Trigonal As2PI from first principles

As2PI was built from As2PBr (P3m1; itself made from BiSe by substitution) by replacing Br by I.

We optimised the atoms and lattice with plane-wave PBE+D3(BJ) in VASP, keeping the symmetry.

Computing times, on virtual CPUs of a shared server
Method | k-points | One run
PBE+D3(BJ) (VASP) | 10×10×2 | 5.8 min on 1 CPU
revTPSS (VASP) | 10×10×2 | 23 min on 2 CPUs
One run is the wall time to compute the 12-atom cell from scratch, at fixed geometry with those k-points, plus any analysis of its bands, orbitals and charges, which differs between methods.

A machine-learned potential finds that this structure, once disturbed, distorts and gains at least 53 meV per atom. The density of states is a broadened average over interpolated bands, and can be 20% or more from the value at the Fermi level itself.

Method | Volume per atom (Å³) | Density of states within 0.4 eV of E_F (states/eV per atom)
PBE+D3(BJ) | 22.71 | 0.40

It has no band gap in PBE+D3(BJ), and the states at the Fermi level are mainly I p and As p.

The crystal is trigonal (P3m1). Its primitive cell in POSCAR format:
As2PI
1.0
3.689 0 0
-1.8445 3.1948 0
0 0 23.1263
P As I
3 6 3
Direct
0 0 0.5984
0 0 0.3739
0.6667 0.3333 0.236
0.6667 0.3333 0.4571
0.3333 0.6667 0.5155
0.6667 0.3333 0.6516
0.3333 0.6667 0.3212
0 0 0.8632
0 0 0.1823
0.3333 0.6667 0.7734
0.6667 0.3333 0.9501
0.3333 0.6667 0.0774